Sr2Pt3CuSn4 (P-4m2)

The starting structure is a calculated one from the Alexandria database (agm004516055).

Method
Structure relaxed by r2SCAN in the program VASP. Relaxed separately: PBEsol (VASP), the machine-learned potential PET-OMat-S and SOGGA (VASP).

Computing times, on virtual CPUs of a shared Intel Xeon server
Method | k-points | One run
r2SCAN (VASP) | 7×7×3 | not given
r2SCAN (GPAW) | 7×7×3 | 8.4 min on 8 CPUs
PBEsol (VASP) | 7×7×3 | not given
SOGGA (VASP) | 7×7×3 | not given
r2SCAN+rVV10 (VASP) | 7×7×3 | not given
PET-OMat-S | n/a | under 1 s on 1 CPU
One run is the wall time to compute the 10-atom cell from scratch, at fixed geometry with those k-points, plus any analysis of its bands, orbitals and charges, which differs between methods.

A machine-learned potential finds that this structure, once disturbed, distorts and gains at least 19 meV per atom. SOGGA is a GGA for solids, which keeps the gradient expansion to second order. The density of states is a broadened average over interpolated bands, and can be 20% or more from the value at the Fermi level itself.

Properties
Property | Method and value
Formation energy (eV/atom) | r2SCAN gives −0.744, PBEsol gives −0.700, PET-OMat-S gives −0.676, SOGGA gives −0.695
Volume per atom (Å³) | r2SCAN gives 23.00, PBEsol gives 22.52, PET-OMat-S gives 23.62, SOGGA gives 22.26
Density of states at E_F (states/eV per atom) | r2SCAN gives 0.41, PBEsol gives 0.43, SOGGA gives 0.43

It has no band gap in r2SCAN.

Stability
At 0 K, PET-OMat-S finds it unstable, with imaginary vibration at the zone centre (down to 38i cm⁻¹).

Structure
The crystal is tetragonal (P-4m2). Its primitive cell in POSCAR format:
Sr2Pt3CuSn4
1.0
4.642 0 0
0 4.642 0
0 0 10.6732
Cu Sr Sn Pt
1 2 4 3
Direct
0.5 0.5 0
0 0.5 0.2436
0.5 0 0.7564
0.5 0.5 0.5
0 0 0.5
0 0.5 0.8778
0.5 0 0.1222
0 0 0
0 0.5 0.6282
0.5 0 0.3718